Relaxed structures: InGa

A uniaxial stress strained InGa along [001]. Positive strain is tensile. The atoms and the rest of the lattice relaxed, so that the only stress is the imposed one.

InGa (Aem2), relaxed in r2SCAN (VASP):
{"group": "Aem2", "cell": {"a": 9.713, "b": 4.922, "c": 8.041}, "sites": [["Ga", "4c", 0.0686, 0.25, 0.3885], ["Ga", "4c", 0.1428, 0.25, 0.0839], ["In", "4c", 0.2973, 0.25, 0.603], ["In", "4c", 0.4135, 0.25, 0.9246]]}

InGa (Aem2), relaxed in PBE (VASP):
{"group": "Aem2", "cell": {"a": 9.931, "b": 4.993, "c": 8.167}, "sites": [["Ga", "4c", 0.0741, 0.25, 0.3791], ["Ga", "4c", 0.1396, 0.25, 0.0701], ["In", "4c", 0.2913, 0.25, 0.6154], ["In", "4c", 0.4157, 0.25, 0.9355]]}

InGa (Aem2), relaxed in LDA (CP2K):
{"group": "Aem2", "cell": {"a": 9.522, "b": 4.859, "c": 7.929}, "sites": [["Ga", "4c", 0.0694, 0.25, 0.3858], ["Ga", "4c", 0.143, 0.25, 0.0817], ["In", "4c", 0.2963, 0.25, 0.6055], ["In", "4c", 0.4142, 0.25, 0.927]]}

InGa (Aem2), -1.2% uniaxial strain along [001], relaxed in r2SCAN (VASP):
{"group": "Aem2", "cell": {"a": 9.777, "b": 4.928, "c": 7.946}, "sites": [["Ga", "4c", 0.0681, 0.25, 0.3884], ["Ga", "4c", 0.1439, 0.25, 0.0823], ["In", "4c", 0.2959, 0.25, 0.6029], ["In", "4c", 0.4148, 0.25, 0.9264]]}

InGa (Aem2), -1.2% uniaxial strain along [001], relaxed in PBE (VASP):
{"group": "Aem2", "cell": {"a": 10.029, "b": 4.982, "c": 8.066}, "sites": [["Ga", "4c", 0.0757, 0.25, 0.375], ["Ga", "4c", 0.14, 0.25, 0.0623], ["In", "4c", 0.2872, 0.25, 0.6209], ["In", "4c", 0.4177, 0.25, 0.9418]]}

InGa (Aem2), -1.2% uniaxial strain along [001], relaxed in LDA (CP2K):
{"group": "Aem2", "cell": {"a": 9.581, "b": 4.865, "c": 7.832}, "sites": [["Ga", "4c", 0.0689, 0.25, 0.3852], ["Ga", "4c", 0.1442, 0.25, 0.0793], ["In", "4c", 0.2947, 0.25, 0.6062], ["In", "4c", 0.4158, 0.25, 0.9293]]}

InGa (Aem2), +1.2% uniaxial strain along [001], relaxed in r2SCAN (VASP):
{"group": "Aem2", "cell": {"a": 9.663, "b": 4.912, "c": 8.139}, "sites": [["Ga", "4c", 0.0694, 0.25, 0.3887], ["Ga", "4c", 0.1417, 0.25, 0.0853], ["In", "4c", 0.2987, 0.25, 0.6031], ["In", "4c", 0.412, 0.25, 0.9229]]}

InGa (Aem2), +1.2% uniaxial strain along [001], relaxed in PBE (VASP):
{"group": "Aem2", "cell": {"a": 9.871, "b": 4.999, "c": 8.262}, "sites": [["Ga", "4c", 0.074, 0.25, 0.3801], ["Ga", "4c", 0.1388, 0.25, 0.0731], ["In", "4c", 0.2929, 0.25, 0.6139], ["In", "4c", 0.4142, 0.25, 0.933]]}

InGa (Aem2), +1.2% uniaxial strain along [001], relaxed in LDA (CP2K):
{"group": "Aem2", "cell": {"a": 9.474, "b": 4.85, "c": 8.022}, "sites": [["Ga", "4c", 0.0695, 0.25, 0.3867], ["Ga", "4c", 0.1423, 0.25, 0.084], ["In", "4c", 0.2979, 0.25, 0.6047], ["In", "4c", 0.4127, 0.25, 0.9246]]}

InGa (Aem2), +2.4% uniaxial strain along [001], relaxed in r2SCAN (VASP):
{"group": "Aem2", "cell": {"a": 9.623, "b": 4.903, "c": 8.236}, "sites": [["Ga", "4c", 0.0694, 0.25, 0.3899], ["Ga", "4c", 0.1411, 0.25, 0.0878], ["In", "4c", 0.3003, 0.25, 0.602], ["In", "4c", 0.4105, 0.25, 0.9202]]}

InGa (Aem2), +2.4% uniaxial strain along [001], relaxed in PBE (VASP):
{"group": "Aem2", "cell": {"a": 9.803, "b": 4.992, "c": 8.36}, "sites": [["Ga", "4c", 0.074, 0.25, 0.3816], ["Ga", "4c", 0.1379, 0.25, 0.0765], ["In", "4c", 0.2951, 0.25, 0.6121], ["In", "4c", 0.4125, 0.25, 0.9298]]}

InGa (Aem2), +2.4% uniaxial strain along [001], relaxed in LDA (CP2K):
{"group": "Aem2", "cell": {"a": 9.435, "b": 4.839, "c": 8.117}, "sites": [["Ga", "4c", 0.0699, 0.25, 0.3874], ["Ga", "4c", 0.1413, 0.25, 0.0859], ["In", "4c", 0.2993, 0.25, 0.6042], ["In", "4c", 0.4112, 0.25, 0.9225]]}

InGa (Aem2), +2.4% uniaxial strain along [001], other dimensions held, relaxed in r2SCAN (VASP):
{"group": "Aem2", "cell": {"a": 9.716, "b": 4.924, "c": 8.236}, "sites": [["Ga", "4c", 0.0693, 0.25, 0.3903], ["Ga", "4c", 0.1411, 0.25, 0.0874], ["In", "4c", 0.2997, 0.25, 0.6016], ["In", "4c", 0.4108, 0.25, 0.9207]]}

InGa (Aem2), +2.4% uniaxial strain along [001], other dimensions held, relaxed in PBE (VASP):
{"group": "Aem2", "cell": {"a": 9.932, "b": 4.992, "c": 8.36}, "sites": [["Ga", "4c", 0.074, 0.25, 0.3815], ["Ga", "4c", 0.1379, 0.25, 0.075], ["In", "4c", 0.2942, 0.25, 0.6125], ["In", "4c", 0.4128, 0.25, 0.9309]]}

InGa (Aem2), +2.4% uniaxial strain along [001], other dimensions held, relaxed in LDA (CP2K):
{"group": "Aem2", "cell": {"a": 9.523, "b": 4.858, "c": 8.117}, "sites": [["Ga", "4c", 0.0694, 0.25, 0.3878], ["Ga", "4c", 0.1416, 0.25, 0.0857], ["In", "4c", 0.2988, 0.25, 0.6036], ["In", "4c", 0.4115, 0.25, 0.9228]]}
